Relaxed structures: SrLaZnTaO6

In SrLaZnTaO6, every La atom was replaced by Sc, Y or Nd. Each began in the structure of SrLaZnTaO6, and the atoms and the lattice relaxed within its symmetry.

SrYZnTaO6 (F-43m), unstable to distortion according to a learned potential, relaxed in PBEsol+U (Quantum ESPRESSO):
{"group": "F-43m", "cell": {"a": 7.908}, "sites": [["O", "24f", 0, 0, 0.2532], ["Sr", "4d", 0.25, 0.25, 0.75], ["Ta", "4b", 0, 0, 0.5], ["Y", "4c", 0.25, 0.25, 0.25], ["Zn", "4a", 0, 0, 0]]}

SrYZnTaO6 (F-43m), held on the lattice of SrLaZnTaO6, relaxed in PBE (VASP):
{"group": "F-43m", "cell": {"a": 8.074}, "sites": [["O", "24f", 0, 0, 0.2548], ["Sr", "4d", 0.25, 0.25, 0.75], ["Ta", "4b", 0, 0, 0.5], ["Y", "4c", 0.25, 0.25, 0.25], ["Zn", "4a", 0, 0, 0]]}
